Relaxed structures: TaSiC2

One point defect at a time was put into TaSiC2: Si-on-C antisite (next to 3 Si and 1 Ta); Si vacancy; Si-on-Ta antisite. The perfect cell has 32 atoms. Its lattice was held, and the atoms relaxed.

A neutral Si-on-C antisite (next to 3 Si and 1 Ta) in TaSiC2 (P63mc), 32-atom cell, relaxed in PBEsol (VASP):
{"group": "P3m1", "cell": {"a": 6.38, "c": 11.05}, "sites": [["C", "1b", "1/3", "2/3", 0.2421], ["C", "1c", "2/3", "1/3", 0.0153], ["C", "1c", "2/3", "1/3", 0.5135], ["C", "3d", 0.001, 0.5005, 0.7343], ["C", "3d", 0.1658, 0.3316, 0.5077], ["C", "3d", 0.1812, 0.3624, 0.0187], ["C", "3d", 0.3329, 0.1665, 0.238], ["Si", "1a", 0, 0, 0.7657], ["Si", "1c", "2/3", "1/3", 0.1882], ["Si", "1c", "2/3", "1/3", 0.6871], ["Si", "3d", 0.1686, 0.3372, 0.1906], ["Si", "3d", 0.182, 0.3641, 0.6771], ["Ta", "1a", 0, 0, 0.9831], ["Ta", "1b", "1/3", "2/3", 0.432], ["Ta", "3d", 0.3364, 0.1682, 0.4313], ["Ta", "3d", 0.5026, 0.0053, 0.9292]]}

A neutral Si vacancy in TaSiC2 (P63mc), 32-atom cell, relaxed in PBEsol (VASP):
{"group": "P3m1", "cell": {"a": 6.38, "c": 11.05}, "sites": [["C", "1a", 0, 0, 0.0131], ["C", "1a", 0, 0, 0.4975], ["C", "1b", "1/3", "2/3", 0.7422], ["C", "1c", "2/3", "1/3", 0.2378], ["C", "3d", 0.001, 0.5005, 0.0126], ["C", "3d", 0.1667, 0.3335, 0.2386], ["C", "3d", 0.3613, 0.1807, 0.7483], ["C", "3d", 0.5019, 0.0038, 0.5159], ["Si", "1a", 0, 0, 0.1866], ["Si", "3d", 0.0005, 0.5003, 0.1876], ["Si", "3d", 0.5007, 0.0014, 0.6914], ["Ta", "1b", "1/3", "2/3", 0.935], ["Ta", "1c", "2/3", "1/3", 0.434], ["Ta", "3d", 0.1676, 0.3352, 0.4344], ["Ta", "3d", 0.3331, 0.1665, 0.9288]]}

A neutral Si-on-Ta antisite in TaSiC2 (P63mc), 32-atom cell, relaxed in PBEsol (VASP):
{"group": "P3m1", "cell": {"a": 6.38, "c": 11.05}, "sites": [["C", "1a", 0, 0, 0.7558], ["C", "1b", "1/3", "2/3", 0.2329], ["C", "1c", "2/3", "1/3", 0.0082], ["C", "1c", "2/3", "1/3", 0.5153], ["C", "3d", 0.1552, 0.3103, 0.0066], ["C", "3d", 0.1664, 0.3329, 0.5177], ["C", "3d", 0.3329, 0.1665, 0.2376], ["C", "3d", 0.5007, 0.0013, 0.7423], ["Si", "1a", 0, 0, 0.9363], ["Si", "1c", "2/3", "1/3", 0.1888], ["Si", "1c", "2/3", "1/3", 0.6886], ["Si", "3d", 0.1656, 0.3312, 0.1841], ["Si", "3d", 0.1659, 0.3318, 0.6922], ["Ta", "1b", "1/3", "2/3", 0.4357], ["Ta", "3d", 0.0084, 0.5042, 0.9341], ["Ta", "3d", 0.3333, 0.1666, 0.4342]]}
